Relaxed structures: GaAl5Sb6

One point defect at a time was put into GaAl5Sb6: Al vacancy (site 4 of 5); Ga-on-Sb antisite (site 3 of 6); Sb vacancy (site 5 of 6). The perfect cell has 24 atoms. Its lattice was held, and the atoms relaxed.

A neutral Al vacancy (site 4 of 5) in GaAl5Sb6 (Pm), 24-atom cell, relaxed in PBEsol (VASP):
23
Lattice="-7.54 -4.3606 0.0036 7.54 -4.3606 -0.0036 -0.0051 -4.3606 10.66" pbc="T T T"
Sb -0.025 -8.707 2.623
Sb -0.025 -4.375 2.623
Sb -3.743 -6.541 2.723
Sb 3.777 -6.541 2.682
Al 1.249 -6.541 3.555
Al 1.225 -2.18 3.562
Al -2.502 -8.745 3.663
Al -2.502 -4.337 3.663
Sb 1.249 -6.541 6.237
Sb -6.469 -6.541 6.284
Sb -2.386 -8.928 6.362
Sb -2.386 -4.154 6.362
Al -5.003 -8.693 7.082
Al 2.537 -8.75 7.078
Al -1.303 -6.541 7.081
Sb -1.272 -10.902 9.433
Sb -5.049 -8.731 9.773
Sb 2.491 -8.711 9.769
Sb -1.248 -6.541 9.765
Ga -0.052 -13.018 10.584
Ga -0.052 -8.785 10.584
Al -3.718 -10.902 10.651
Al 3.762 -10.902 10.657

A neutral Ga-on-Sb antisite (site 3 of 6) in GaAl5Sb6 (Pm), 24-atom cell, relaxed in PBEsol (VASP):
24
Lattice="-7.54 -4.3606 0.0036 7.54 -4.3606 -0.0036 -0.0051 -4.3606 10.66" pbc="T T T"
Al -3.769 -6.541 0.019
Ga -0.006 -4.356 0.008
Ga 7.534 -4.365 0.005
Al -3.766 -2.18 0.001
Sb 0.006 -8.709 2.653
Sb -3.767 -6.541 2.685
Sb 3.758 -6.541 2.662
Sb 0.006 -4.373 2.653
Al 1.244 -2.18 3.545
Al 1.252 -6.541 3.633
Al -2.508 -4.35 3.558
Al 5.032 -4.371 3.555
Ga 1.261 -6.541 6.106
Sb -2.524 -8.711 6.235
Sb -6.274 -6.541 6.223
Sb -2.524 -4.371 6.235
Al 2.44 -8.612 7.107
Al -1.13 -6.541 7.094
Al 6.283 -6.541 7.101
Al 2.44 -4.469 7.107
Sb -1.25 -10.902 9.778
Sb -5.043 -8.723 9.773
Sb 2.497 -8.72 9.769
Sb -1.248 -6.541 9.755

A neutral Sb vacancy (site 5 of 6) in GaAl5Sb6 (Pm), 24-atom cell, spin-polarized, relaxed in PBEsol (VASP):
23
Lattice="-7.54 -4.3606 0.0036 7.54 -4.3606 -0.0036 -0.0051 -4.3606 10.66" pbc="T T T"
Al -3.715 -6.47 0.087
Al -3.715 -2.252 0.087
Sb 0.007 -8.721 2.617
Sb 0.035 -4.361 2.68
Sb 3.962 -6.713 2.804
Sb -3.578 -6.369 2.807
Al 1.373 -6.566 3.45
Al -6.167 -6.516 3.454
Al 5.01 -4.361 3.517
Al -2.204 -4.361 4.268
Sb -2.46 -8.721 6.187
Sb -6.317 -6.599 6.157
Sb 1.223 -6.483 6.154
Al 6.123 -6.805 6.784
Al -1.417 -6.277 6.788
Al -4.966 -8.721 7.105
Al 2.019 -8.721 7.345
Sb -1.309 -10.969 9.564
Sb -1.309 -6.474 9.564
Sb -5.055 -8.721 9.782
Sb 2.491 -8.721 9.98
Ga -0.153 -8.721 10.567
Ga 7.491 -8.721 10.61
